Relaxed structures: Zn3GeO4

Films of Zn3GeO4 with (11-20) faces were cut to different thicknesses. Each has the bulk's composition, and bare surfaces. Indices refer to the conventional cell of the ordered crystal (R3m). The in-plane lattice was held at the bulk's, and all atoms relaxed.

Zn3GeO4 (R3m), relaxed in PBE:
{"group": "R3m", "cell": {"a": 3.392, "c": 30.815}, "sites": [["Ge", "3a", 0, 0, 0.9215], ["O", "3a", 0, 0, 0.1068], ["O", "3a", 0, 0, 0.2446], ["O", "3a", 0, 0, 0.3566], ["O", "3a", 0, 0, 0.8571], ["Zn", "3a", 0, 0, 0.0033], ["Zn", "3a", 0, 0, 0.1719], ["Zn", "3a", 0, 0, 0.4214]]}

The (11-20) surface of Zn3GeO4 (R3m), 5.1 Å film, relaxed in PBE:
24
Lattice="10.4562 -0.0037 0 -1.0985 5.7721 0 0 0 16.399" pbc="T T F"
O 1.257 2.767 6.175
Ge 1.991 1.093 6.304
O 0.377 0.292 6.53
Zn 9.821 2.139 6.517
O 7.94 1.908 6.587
O 4.9 3.27 6.66
Zn 4.409 1.433 6.762
Zn 6.787 3.385 6.816
O 5.403 0.446 8.199
Zn 7.483 0.786 8.199
O 2.377 1.571 8.199
O -0.275 3.341 8.199
Ge 1.594 3.414 8.199
Zn 4.048 4.237 8.199
O 7.283 4.771 8.199
Zn 9.276 5.096 8.199
Zn 4.409 1.433 9.637
Zn 6.787 3.385 9.583
O 4.9 3.27 9.739
O 7.94 1.908 9.812
O 0.377 0.292 9.869
Zn 9.821 2.139 9.882
Ge 1.991 1.093 10.095
O 1.257 2.767 10.224

The (11-20) surface of Zn3GeO4 (R3m), 6.8 Å film, relaxed in PBE:
32
Lattice="10.4562 -0.0037 0 -1.0985 5.7721 0 0 0 18.0985" pbc="T T F"
O 0.237 0.334 6.261
Ge 1.966 0.924 6.344
O 1.318 2.684 6.581
O 7.974 2.019 6.652
Zn 9.841 2.196 6.683
O 4.938 3.232 6.73
Zn 4.416 1.407 6.793
Zn 6.808 3.467 6.967
O 2.233 0.102 8.063
Zn 7.411 0.843 8.118
Ge 1.59 3.824 8.143
Zn 9.23 5.29 8.072
O 5.43 0.449 8.164
Zn 4.037 4.216 8.161
O 7.263 4.867 8.25
O -0.287 3.563 8.368
O 0.262 0.676 9.73
O 7.812 1.981 9.848
Zn 4.587 1.33 9.937
O 4.881 3.335 9.935
Ge 2.139 0.938 9.955
Zn 9.779 2.404 10.027
O 1.684 2.988 10.036
Zn 6.862 3.729 9.98
Zn 7.357 0.581 11.132
Zn 3.866 4.293 11.306
O 5.487 0.345 11.369
O 7.425 4.905 11.446
Zn 9.292 5.082 11.415
O 0.769 5.57 11.518
O -0.312 3.22 11.838
Ge 1.417 3.81 11.754

The (11-20) surface of Zn3GeO4 (R3m), 8.5 Å film, relaxed in PBE:
40
Lattice="10.4562 -0.0037 0 -1.0985 5.7721 0 0 0 19.798" pbc="T T F"
Ge 1.71 0.892 5.863
O 1.169 2.775 6.259
O 0.023 0.361 6.463
Zn 9.731 2.228 6.583
O 7.881 2.015 6.685
O 4.842 3.203 6.768
Zn 6.707 3.447 6.945
Zn 4.27 1.455 7.17
O 2.554 0.721 7.598
Ge 1.613 3.563 7.894
Zn 9.216 5.223 8.147
Zn 7.509 0.825 8.2
Zn 4.055 4.221 8.248
O 5.539 0.388 8.28
O -0.209 3.543 8.292
O 7.257 4.796 8.281
O 0.388 0.386 9.899
Ge 2.253 0.855 9.899
Zn 4.826 1.274 9.899
O 7.942 1.926 9.899
Zn 9.931 2.335 9.899
O 1.719 2.61 9.899
O 4.877 3.285 9.899
Zn 6.893 3.674 9.899
O 5.539 0.388 11.518
O -0.209 3.543 11.506
Zn 4.055 4.221 11.55
O 7.257 4.796 11.517
Zn 7.509 0.825 11.598
Zn 9.216 5.223 11.651
Ge 1.613 3.563 11.904
O 2.554 0.721 12.2
Zn 4.27 1.455 12.628
Zn 6.707 3.447 12.853
O 4.842 3.203 13.03
O 7.881 2.015 13.113
Zn 9.731 2.228 13.215
O 0.023 0.361 13.335
O 1.169 2.775 13.539
Ge 1.71 0.892 13.935
